Relaxed structures: Mg2HfAu2Ga2

In Mg2HfAu2Ga2, every Hf atom was replaced by Ti, Zr or La. Each began in the structure of Mg2HfAu2Ga2, and the atoms and the lattice relaxed within its symmetry.

Mg2HfAu2Ga2 (R-3m), relaxed in PBEsol (VASP):
{"group": "R-3m", "cell": {"a": 4.359, "c": 23.329}, "sites": [["Au", "6c", 0, 0, 0.2546], ["Ga", "6c", 0, 0, 0.3912], ["Hf", "3a", 0, 0, 0], ["Mg", "6c", 0, 0, 0.1326]]}

Mg2HfAu2Ga2 (R-3m), relaxed in SCAN+rVV10 (VASP):
{"group": "R-3m", "cell": {"a": 4.312, "c": 23.269}, "sites": [["Au", "6c", 0, 0, 0.254], ["Ga", "6c", 0, 0, 0.3929], ["Hf", "3a", 0, 0, 0], ["Mg", "6c", 0, 0, 0.1325]]}

Mg2TiAu2Ga2 (R-3m), relaxed in PBEsol (VASP):
{"group": "R-3m", "cell": {"a": 4.339, "c": 22.76}, "sites": [["Au", "6c", 0, 0, 0.2563], ["Ga", "6c", 0, 0, 0.3863], ["Mg", "6c", 0, 0, 0.131], ["Ti", "3a", 0, 0, 0]]}

Mg2TiAu2Ga2 (R-3m), relaxed in SCAN+rVV10 (VASP):
{"group": "R-3m", "cell": {"a": 4.298, "c": 22.733}, "sites": [["Au", "6c", 0, 0, 0.2559], ["Ga", "6c", 0, 0, 0.3881], ["Mg", "6c", 0, 0, 0.1312], ["Ti", "3a", 0, 0, 0]]}

Mg2ZrAu2Ga2 (R-3m), relaxed in PBEsol (VASP):
{"group": "R-3m", "cell": {"a": 4.366, "c": 23.466}, "sites": [["Au", "6c", 0, 0, 0.2536], ["Ga", "6c", 0, 0, 0.3923], ["Mg", "6c", 0, 0, 0.1327], ["Zr", "3a", 0, 0, 0]]}

Mg2ZrAu2Ga2 (R-3m), relaxed in SCAN+rVV10 (VASP):
{"group": "R-3m", "cell": {"a": 4.322, "c": 23.472}, "sites": [["Au", "6c", 0, 0, 0.2526], ["Ga", "6c", 0, 0, 0.3959], ["Mg", "6c", 0, 0, 0.1329], ["Zr", "3a", 0, 0, 0]]}

Mg2LaAu2Ga2 (R-3m), relaxed in PBEsol (VASP):
{"group": "R-3m", "cell": {"a": 4.422, "c": 25.873}, "sites": [["Au", "6c", 0, 0, 0.2443], ["Ga", "6c", 0, 0, 0.4082], ["La", "3a", 0, 0, 0], ["Mg", "6c", 0, 0, 0.1349]]}

Mg2LaAu2Ga2 (R-3m), relaxed in SCAN+rVV10 (VASP):
{"group": "R-3m", "cell": {"a": 4.38, "c": 26.086}, "sites": [["Au", "6c", 0, 0, 0.2437], ["Ga", "6c", 0, 0, 0.4116], ["La", "3a", 0, 0, 0], ["Mg", "6c", 0, 0, 0.1353]]}

Mg2LaAu2Ga2 (R-3m), held on the lattice of Mg2HfAu2Ga2, relaxed in r2SCAN (VASP):
{"group": "R-3m", "cell": {"a": 4.364, "c": 23.552}, "sites": [["Au", "6c", 0, 0, 0.2487], ["Ga", "6c", 0, 0, 0.4166], ["La", "3a", 0, 0, 0], ["Mg", "6c", 0, 0, 0.1364]]}

Mg2LaAu2Ga2 (R-3m), held on the lattice of Mg2HfAu2Ga2, relaxed in PBEsol (VASP):
{"group": "R-3m", "cell": {"a": 4.359, "c": 23.331}, "sites": [["Au", "6c", 0, 0, 0.2497], ["Ga", "6c", 0, 0, 0.4133], ["La", "3a", 0, 0, 0], ["Mg", "6c", 0, 0, 0.1361]]}

Mg2LaAu2Ga2 (R-3m), held on the lattice of Mg2HfAu2Ga2, relaxed in SCAN+rVV10 (VASP):
{"group": "R-3m", "cell": {"a": 4.313, "c": 23.267}, "sites": [["Au", "6c", 0, 0, 0.2502], ["Ga", "6c", 0, 0, 0.4219], ["La", "3a", 0, 0, 0], ["Mg", "6c", 0, 0, 0.1372]]}
